Relaxed structures: KNbS2

In KNbS2, every K atom was replaced by Li, Na or Cs. Each began in the structure of KNbS2, and the atoms and the lattice relaxed within its symmetry.

KNbS2 (P-6m2), relaxed in HSE06 (our DFT code):
{"group": "P-6m2", "cell": {"a": 3.437, "c": 7.763}, "sites": [["K", "1a", 0, 0, 0], ["Nb", "1b", 0, 0, 0.5], ["S", "2h", "1/3", "2/3", 0.3033]]}

KNbS2 (P-6m2), relaxed in PBEsol (our DFT code):
{"group": "P-6m2", "cell": {"a": 3.418, "c": 7.703}, "sites": [["K", "1a", 0, 0, 0], ["Nb", "1b", 0, 0, 0.5], ["S", "2h", "1/3", "2/3", 0.3018]]}

KNbS2 (P-6m2), relaxed in WC (ABINIT):
{"group": "P-6m2", "cell": {"a": 3.425, "c": 7.706}, "sites": [["K", "1a", 0, 0, 0], ["Nb", "1b", 0, 0, 0.5], ["S", "2h", "1/3", "2/3", 0.3015]]}

KNbS2 (P-6m2), relaxed in MS2 (GPAW):
{"group": "P-6m2", "cell": {"a": 3.452, "c": 7.77}, "sites": [["K", "1a", 0, 0, 0], ["Nb", "1b", 0, 0, 0.5], ["S", "2h", "1/3", "2/3", 0.3019]]}

KNbS2 (P-6m2), relaxed in r2SCANh+SOC (our DFT code):
{"group": "P-6m2", "cell": {"a": 3.449, "c": 7.763}, "sites": [["K", "1a", 0, 0, 0], ["Nb", "1b", 0, 0, 0.5], ["S", "2h", "1/3", "2/3", 0.3025]]}

KNbS2 (P-6m2), relaxed in vdW-DF-C09 (SIESTA):
{"group": "P-6m2", "cell": {"a": 3.422, "c": 7.723}, "sites": [["K", "1a", 0, 0, 0], ["Nb", "1b", 0, 0, 0.5], ["S", "2h", "1/3", "2/3", 0.3003]]}

LiNbS2 (P-6m2), relaxed in HSE06 (our DFT code):
{"group": "P-6m2", "cell": {"a": 3.331, "c": 6.657}, "sites": [["Li", "1a", 0, 0, 0], ["Nb", "1b", 0, 0, 0.5], ["S", "2h", "1/3", "2/3", 0.2643]]}

LiNbS2 (P-6m2), relaxed in PBEsol (our DFT code):
{"group": "P-6m2", "cell": {"a": 3.317, "c": 6.635}, "sites": [["Li", "1a", 0, 0, 0], ["Nb", "1b", 0, 0, 0.5], ["S", "2h", "1/3", "2/3", 0.2633]]}

LiNbS2 (P-6m2), relaxed in r2SCAN (our DFT code):
{"group": "P-6m2", "cell": {"a": 3.358, "c": 6.683}, "sites": [["Li", "1a", 0, 0, 0], ["Nb", "1b", 0, 0, 0.5], ["S", "2h", "1/3", "2/3", 0.264]]}

LiNbS2 (P-6m2), relaxed in WC (ABINIT):
{"group": "P-6m2", "cell": {"a": 3.325, "c": 6.649}, "sites": [["Li", "1a", 0, 0, 0], ["Nb", "1b", 0, 0, 0.5], ["S", "2h", "1/3", "2/3", 0.2634]]}

LiNbS2 (P-6m2), relaxed in MS2 (GPAW):
{"group": "P-6m2", "cell": {"a": 3.344, "c": 6.683}, "sites": [["Li", "1a", 0, 0, 0], ["Nb", "1b", 0, 0, 0.5], ["S", "2h", "1/3", "2/3", 0.2632]]}

LiNbS2 (P-6m2), relaxed in r2SCANh+SOC (our DFT code):
{"group": "P-6m2", "cell": {"a": 3.348, "c": 6.676}, "sites": [["Li", "1a", 0, 0, 0], ["Nb", "1b", 0, 0, 0.5], ["S", "2h", "1/3", "2/3", 0.2643]]}

LiNbS2 (P-6m2), relaxed in vdW-DF-C09 (SIESTA):
{"group": "P-6m2", "cell": {"a": 3.325, "c": 6.69}, "sites": [["Li", "1a", 0, 0, 0], ["Nb", "1b", 0, 0, 0.5], ["S", "2h", "1/3", "2/3", 0.263]]}

NaNbS2 (P-6m2), relaxed in HSE06 (our DFT code):
{"group": "P-6m2", "cell": {"a": 3.385, "c": 7.155}, "sites": [["Na", "1a", 0, 0, 0], ["Nb", "1b", 0, 0, 0.5], ["S", "2h", "1/3", "2/3", 0.2839]]}

NaNbS2 (P-6m2), relaxed in PBEsol (our DFT code):
{"group": "P-6m2", "cell": {"a": 3.37, "c": 7.145}, "sites": [["Na", "1a", 0, 0, 0], ["Nb", "1b", 0, 0, 0.5], ["S", "2h", "1/3", "2/3", 0.2836]]}

NaNbS2 (P-6m2), relaxed in WC (ABINIT):
{"group": "P-6m2", "cell": {"a": 3.378, "c": 7.162}, "sites": [["Na", "1a", 0, 0, 0], ["Nb", "1b", 0, 0, 0.5], ["S", "2h", "1/3", "2/3", 0.2838]]}

NaNbS2 (P-6m2), relaxed in MS2 (GPAW):
{"group": "P-6m2", "cell": {"a": 3.397, "c": 7.155}, "sites": [["Na", "1a", 0, 0, 0], ["Nb", "1b", 0, 0, 0.5], ["S", "2h", "1/3", "2/3", 0.282]]}

NaNbS2 (P-6m2), relaxed in r2SCANh+SOC (our DFT code):
{"group": "P-6m2", "cell": {"a": 3.399, "c": 7.14}, "sites": [["Na", "1a", 0, 0, 0], ["Nb", "1b", 0, 0, 0.5], ["S", "2h", "1/3", "2/3", 0.2826]]}

NaNbS2 (P-6m2), relaxed in vdW-DF-C09 (SIESTA):
{"group": "P-6m2", "cell": {"a": 3.376, "c": 7.162}, "sites": [["Na", "1a", 0, 0, 0], ["Nb", "1b", 0, 0, 0.5], ["S", "2h", "1/3", "2/3", 0.282]]}

CsNbS2 (P-6m2), relaxed in HSE06 (our DFT code):
{"group": "P-6m2", "cell": {"a": 3.505, "c": 8.334}, "sites": [["Cs", "1a", 0, 0, 0], ["Nb", "1b", 0, 0, 0.5], ["S", "2h", "1/3", "2/3", 0.3192]]}

CsNbS2 (P-6m2), relaxed in PBEsol (our DFT code):
{"group": "P-6m2", "cell": {"a": 3.478, "c": 8.259}, "sites": [["Cs", "1a", 0, 0, 0], ["Nb", "1b", 0, 0, 0.5], ["S", "2h", "1/3", "2/3", 0.3174]]}

CsNbS2 (P-6m2), relaxed in WC (ABINIT):
{"group": "P-6m2", "cell": {"a": 3.483, "c": 8.261}, "sites": [["Cs", "1a", 0, 0, 0], ["Nb", "1b", 0, 0, 0.5], ["S", "2h", "1/3", "2/3", 0.3171]]}

CsNbS2 (P-6m2), relaxed in MS2 (GPAW):
{"group": "P-6m2", "cell": {"a": 3.521, "c": 8.364}, "sites": [["Cs", "1a", 0, 0, 0], ["Nb", "1b", 0, 0, 0.5], ["S", "2h", "1/3", "2/3", 0.3185]]}

CsNbS2 (P-6m2), relaxed in r2SCANh+SOC (our DFT code):
{"group": "P-6m2", "cell": {"a": 3.518, "c": 8.368}, "sites": [["Cs", "1a", 0, 0, 0], ["Nb", "1b", 0, 0, 0.5], ["S", "2h", "1/3", "2/3", 0.3191]]}

CsNbS2 (P-6m2), relaxed in vdW-DF-C09 (SIESTA):
{"group": "P-6m2", "cell": {"a": 3.481, "c": 8.255}, "sites": [["Cs", "1a", 0, 0, 0], ["Nb", "1b", 0, 0, 0.5], ["S", "2h", "1/3", "2/3", 0.3155]]}
